Relaxed structures: RbLi2SbBr6

In RbLi2SbBr6, one Sb atom in 4 was replaced by Cd, Sn or Pb. All runs used one cell of 40 atoms, in which the atoms and the lattice relaxed.

RbLi2SbBr6 (R-3), relaxed in r2SCAN (our DFT code):
{"group": "R-3", "cell": {"a": 6.941, "c": 24.882}, "sites": [["Br", "18f", 0.0017, 0.6625, 0.4376], ["Li", "6c", 0, 0, 0.1695], ["Rb", "3a", 0, 0, 0], ["Sb", "3b", 0, 0, 0.5]]}

RbLi2SbBr6 (R-3), relaxed in vdW-DF3-opt2 (Quantum ESPRESSO):
{"group": "R-3", "cell": {"a": 6.884, "c": 24.354}, "sites": [["Br", "18f", 0.005, 0.6778, 0.7692], ["Li", "6c", 0, 0, 0.1685], ["Rb", "3a", 0, 0, 0], ["Sb", "3b", 0, 0, 0.5]]}

RbLi2SbBr6 (R-3), relaxed in r2SCAN+rVV10 (our DFT code):
{"group": "R-3", "cell": {"a": 6.872, "c": 24.488}, "sites": [["Br", "18f", 0.0044, 0.3421, 0.4364], ["Li", "6c", 0, 0, 0.1687], ["Rb", "3a", 0, 0, 0], ["Sb", "3b", 0, 0, 0.5]]}

RbLi2SbBr6 (R-3), relaxed in HISS (our DFT code):
{"group": "R-3", "cell": {"a": 6.92, "c": 24.84}, "sites": [["Br", "18f", 0.0005, 0.6627, 0.4382], ["Li", "6c", 0, 0, 0.1699], ["Rb", "3a", 0, 0, 0], ["Sb", "3b", 0, 0, 0.5]]}

RbLi2SbBr6 (R-3), relaxed in AM05 (SIESTA):
{"group": "R-3", "cell": {"a": 6.851, "c": 24.655}, "sites": [["Br", "18f", 0.0038, 0.6607, 0.4368], ["Li", "6c", 0, 0, 0.1676], ["Rb", "3a", 0, 0, 0], ["Sb", "3b", 0, 0, 0.5]]}

Cd substituting for Sb in RbLi2SbBr6 (R-3), 1 in 4, relaxed in r2SCAN (our DFT code):
{"group": "R-3", "cell": {"a": 13.803, "c": 24.829}, "sites": [["Br", "18f", 0.0013, 0.3368, 0.7707], ["Br", "18f", 0.002, 0.8368, 0.7705], ["Br", "18f", 0.0029, 0.8346, 0.1054], ["Br", "18f", 0.0036, 0.8342, 0.4374], ["Cd", "3b", 0, 0, 0.5], ["Li", "6c", 0, 0, 0.1703], ["Li", "18f", 0.018, 0.5071, 0.1697], ["Rb", "3a", 0, 0, 0], ["Rb", "9e", 0, 0.5, 0], ["Sb", "9d", 0, 0.5, 0.5]]}

Cd substituting for Sb in RbLi2SbBr6 (R-3), 1 in 4, relaxed in PBEsol (our DFT code):
{"group": "R-3", "cell": {"a": 13.596, "c": 24.684}, "sites": [["Br", "18f", 0.0006, 0.6638, 0.2294], ["Br", "18f", 0.0015, 0.1645, 0.2286], ["Br", "18f", 0.0026, 0.833, 0.4373], ["Br", "18f", 0.0042, 0.8357, 0.1049], ["Cd", "3b", 0, 0, 0.5], ["Li", "6c", 0, 0, 0.1682], ["Li", "18f", 0.0159, 0.5064, 0.1684], ["Rb", "3a", 0, 0, 0], ["Rb", "9e", 0, 0.5, 0], ["Sb", "9d", 0, 0.5, 0.5]]}

Cd substituting for Sb in RbLi2SbBr6 (R-3), 1 in 4, relaxed in vdW-DF3-opt2 (Quantum ESPRESSO):
{"group": "R-3", "cell": {"a": 13.683, "c": 24.34}, "sites": [["Br", "18f", 0.0004, 0.8381, 0.7691], ["Br", "18f", 0.0005, 0.3389, 0.7688], ["Br", "18f", 0.0008, 0.8316, 0.4357], ["Br", "18f", 0.006, 0.8354, 0.1037], ["Cd", "3b", 0, 0, 0.5], ["Li", "6c", 0, 0, 0.169], ["Li", "18f", 0.0161, 0.5066, 0.1685], ["Rb", "3a", 0, 0, 0], ["Rb", "9e", 0, 0.5, 0], ["Sb", "9d", 0, 0.5, 0.5]]}

Cd substituting for Sb in RbLi2SbBr6 (R-3), 1 in 4, relaxed in r2SCAN+rVV10 (our DFT code):
{"group": "R-3", "cell": {"a": 13.659, "c": 24.444}, "sites": [["Br", "18f", 0.0009, 0.8373, 0.7697], ["Br", "18f", 0.0011, 0.3378, 0.7694], ["Br", "18f", 0.0015, 0.8327, 0.4363], ["Br", "18f", 0.0043, 0.8347, 0.1042], ["Cd", "3b", 0, 0, 0.5], ["Li", "6c", 0, 0, 0.1692], ["Li", "18f", 0.0167, 0.507, 0.1687], ["Rb", "3a", 0, 0, 0], ["Rb", "9e", 0, 0.5, 0], ["Sb", "9d", 0, 0.5, 0.5]]}

Cd substituting for Sb in RbLi2SbBr6 (R-3), 1 in 4, relaxed in AM05 (SIESTA):
{"group": "R-3", "cell": {"a": 13.606, "c": 24.637}, "sites": [["Br", "18f", 0.0001, 0.6628, 0.2303], ["Br", "18f", 0.0015, 0.8329, 0.4366], ["Br", "18f", 0.0022, 0.1639, 0.2288], ["Br", "18f", 0.0049, 0.8349, 0.1039], ["Cd", "3b", 0, 0, 0.5], ["Li", "6c", 0, 0, 0.1668], ["Li", "18f", 0.0135, 0.5052, 0.1677], ["Rb", "3a", 0, 0, 0], ["Rb", "9e", 0, 0.5, 0], ["Sb", "9d", 0, 0.5, 0.5]]}

Sn substituting for Sb in RbLi2SbBr6 (R-3), 1 in 4, spin-polarized, relaxed in r2SCAN (our DFT code):
{"group": "R-3", "cell": {"a": 13.864, "c": 24.877}, "sites": [["Br", "18f", 0.0005, 0.1676, 0.562], ["Br", "18f", 0.0011, 0.6698, 0.5625], ["Br", "18f", 0.0023, 0.1659, 0.2291], ["Br", "18f", 0.0034, 0.8353, 0.1041], ["Li", "6c", 0, 0, 0.1695], ["Li", "18f", 0.0011, 0.5004, 0.1695], ["Rb", "3a", 0, 0, 0], ["Rb", "9e", 0, 0.5, 0], ["Sb", "9d", 0, 0.5, 0.5], ["Sn", "3b", 0, 0, 0.5]]}

Sn substituting for Sb in RbLi2SbBr6 (R-3), 1 in 4, spin-polarized, relaxed in PBEsol (our DFT code):
{"group": "R-3", "cell": {"a": 13.672, "c": 24.703}, "sites": [["Br", "18f", 0.0005, 0.1693, 0.5621], ["Br", "18f", 0.001, 0.671, 0.5626], ["Br", "18f", 0.0037, 0.1661, 0.2291], ["Br", "18f", 0.0047, 0.8367, 0.1041], ["Li", "6c", 0, 0, 0.1681], ["Li", "18f", 0.0009, 0.5004, 0.1682], ["Rb", "3a", 0, 0, 0], ["Rb", "9e", 0, 0.5, 0], ["Sb", "9d", 0, 0.5, 0.5], ["Sn", "3b", 0, 0, 0.5]]}

Sn substituting for Sb in RbLi2SbBr6 (R-3), 1 in 4, spin-polarized, relaxed in r2SCAN+rVV10 (our DFT code):
{"group": "R-3", "cell": {"a": 13.728, "c": 24.481}, "sites": [["Br", "18f", 0.0017, 0.1689, 0.5631], ["Br", "18f", 0.0021, 0.6643, 0.2303], ["Br", "18f", 0.0024, 0.1646, 0.2302], ["Br", "18f", 0.0048, 0.8353, 0.103], ["Li", "6c", 0, 0, 0.1687], ["Li", "18f", 0.001, 0.5004, 0.1688], ["Rb", "3a", 0, 0, 0], ["Rb", "9e", 0, 0.5, 0], ["Sb", "9d", 0, 0.5, 0.5], ["Sn", "3b", 0, 0, 0.5]]}

Sn substituting for Sb in RbLi2SbBr6 (R-3), 1 in 4, spin-polarized, relaxed in HSE06 (our DFT code):
{"group": "R-3", "cell": {"a": 13.905, "c": 24.958}, "sites": [["Br", "18f", 0.0002, 0.1669, 0.5614], ["Br", "18f", 0.0006, 0.6689, 0.5619], ["Br", "18f", 0.0019, 0.1664, 0.2285], ["Br", "18f", 0.0025, 0.8349, 0.1048], ["Li", "6c", 0, 0, 0.1701], ["Li", "18f", 0.0011, 0.5005, 0.17], ["Rb", "3a", 0, 0, 0], ["Rb", "9e", 0, 0.5, 0], ["Sb", "9d", 0, 0.5, 0.5], ["Sn", "3b", 0, 0, 0.5]]}

Sn substituting for Sb in RbLi2SbBr6 (R-3), 1 in 4, spin-polarized, relaxed in HISS (our DFT code):
{"group": "R-3", "cell": {"a": 13.82, "c": 24.838}, "sites": [["Br", "18f", 0.0001, 0.8333, 0.4386], ["Br", "18f", 0.0004, 0.669, 0.5619], ["Br", "18f", 0.0023, 0.1667, 0.2285], ["Br", "18f", 0.0026, 0.8352, 0.1048], ["Li", "6c", 0, 0, 0.1698], ["Li", "18f", 0.0012, 0.5005, 0.1698], ["Rb", "3a", 0, 0, 0], ["Rb", "9e", 0, 0.5, 0], ["Sb", "9d", 0, 0.5, 0.5], ["Sn", "3b", 0, 0, 0.5]]}

Sn substituting for Sb in RbLi2SbBr6 (R-3), 1 in 4, spin-polarized, relaxed in AM05 (SIESTA):
{"group": "R-3", "cell": {"a": 13.692, "c": 24.654}, "sites": [["Br", "18f", 0.0014, 0.1701, 0.5628], ["Br", "18f", 0.002, 0.6714, 0.5634], ["Br", "18f", 0.0032, 0.1649, 0.2298], ["Br", "18f", 0.0051, 0.8361, 0.1033], ["Li", "6c", 0, 0, 0.1673], ["Li", "18f", 0.0004, 0.5001, 0.1674], ["Rb", "3a", 0, 0, 0], ["Rb", "9e", 0, 0.5, 0], ["Sb", "9d", 0, 0.5, 0.5], ["Sn", "3b", 0, 0, 0.5]]}

Pb substituting for Sb in RbLi2SbBr6 (R-3), 1 in 4, spin-polarized, relaxed in r2SCAN (our DFT code):
{"group": "R-3", "cell": {"a": 13.892, "c": 24.913}, "sites": [["Br", "18f", 0.0009, 0.6691, 0.5626], ["Br", "18f", 0.0013, 0.174, 0.5628], ["Br", "18f", 0.0017, 0.1654, 0.2291], ["Br", "18f", 0.0028, 0.8359, 0.1045], ["Li", "6c", 0, 0, 0.1696], ["Li", "18f", 0.001, 0.4999, 0.8306], ["Pb", "3b", 0, 0, 0.5], ["Rb", "3a", 0, 0, 0], ["Rb", "9e", 0, 0.5, 0], ["Sb", "9d", 0, 0.5, 0.5]]}

Pb substituting for Sb in RbLi2SbBr6 (R-3), 1 in 4, spin-polarized, relaxed in PBEsol (our DFT code):
{"group": "R-3", "cell": {"a": 13.702, "c": 24.749}, "sites": [["Br", "18f", 0.0006, 0.1765, 0.5628], ["Br", "18f", 0.0011, 0.6701, 0.5627], ["Br", "18f", 0.0025, 0.1649, 0.2292], ["Br", "18f", 0.004, 0.8373, 0.1046], ["Li", "6c", 0, 0, 0.1684], ["Li", "18f", 0.0001, 0.5005, 0.1681], ["Pb", "3b", 0, 0, 0.5], ["Rb", "3a", 0, 0, 0], ["Rb", "9e", 0, 0.5, 0], ["Sb", "9d", 0, 0.5, 0.5]]}

Pb substituting for Sb in RbLi2SbBr6 (R-3), 1 in 4, spin-polarized, relaxed in r2SCAN+rVV10 (our DFT code):
{"group": "R-3", "cell": {"a": 13.759, "c": 24.523}, "sites": [["Br", "18f", 0.0016, 0.164, 0.2303], ["Br", "18f", 0.0017, 0.6645, 0.2303], ["Br", "18f", 0.0026, 0.1753, 0.5639], ["Br", "18f", 0.0041, 0.8359, 0.1034], ["Li", "6c", 0, 0, 0.1689], ["Li", "18f", 0.0006, 0.4998, 0.8315], ["Pb", "3b", 0, 0, 0.5], ["Rb", "3a", 0, 0, 0], ["Rb", "9e", 0, 0.5, 0], ["Sb", "9d", 0, 0.5, 0.5]]}

Pb substituting for Sb in RbLi2SbBr6 (R-3), 1 in 4, spin-polarized, relaxed in HSE06 (our DFT code):
{"group": "R-3", "cell": {"a": 13.939, "c": 24.991}, "sites": [["Br", "18f", 0.0006, 0.6682, 0.562], ["Br", "18f", 0.0008, 0.1728, 0.562], ["Br", "18f", 0.0013, 0.1659, 0.2284], ["Br", "18f", 0.0019, 0.8353, 0.1052], ["Li", "6c", 0, 0, 0.1702], ["Li", "18f", 0.001, 0.4997, 0.83], ["Pb", "3b", 0, 0, 0.5], ["Rb", "3a", 0, 0, 0], ["Rb", "9e", 0, 0.5, 0], ["Sb", "9d", 0, 0.5, 0.5]]}

Pb substituting for Sb in RbLi2SbBr6 (R-3), 1 in 4, spin-polarized, relaxed in HISS (our DFT code):
{"group": "R-3", "cell": {"a": 13.856, "c": 24.869}, "sites": [["Br", "18f", 0.0003, 0.6684, 0.562], ["Br", "18f", 0.0006, 0.1724, 0.5621], ["Br", "18f", 0.0017, 0.1662, 0.2285], ["Br", "18f", 0.0021, 0.8356, 0.105], ["Li", "6c", 0, 0, 0.1699], ["Li", "18f", 0.0008, 0.4999, 0.8302], ["Pb", "3b", 0, 0, 0.5], ["Rb", "3a", 0, 0, 0], ["Rb", "9e", 0, 0.5, 0], ["Sb", "9d", 0, 0.5, 0.5]]}

Pb substituting for Sb in RbLi2SbBr6 (R-3), 1 in 4, spin-polarized, relaxed in AM05 (SIESTA):
{"group": "R-3", "cell": {"a": 13.722, "c": 24.704}, "sites": [["Br", "18f", 0.0017, 0.6645, 0.2301], ["Br", "18f", 0.0017, 0.1777, 0.5635], ["Br", "18f", 0.002, 0.1638, 0.2299], ["Br", "18f", 0.0044, 0.8368, 0.1039], ["Li", "6c", 0, 0, 0.1675], ["Li", "18f", 0.0007, 0.4997, 0.8328], ["Pb", "3b", 0, 0, 0.5], ["Rb", "3a", 0, 0, 0], ["Rb", "9e", 0, 0.5, 0], ["Sb", "9d", 0, 0.5, 0.5]]}
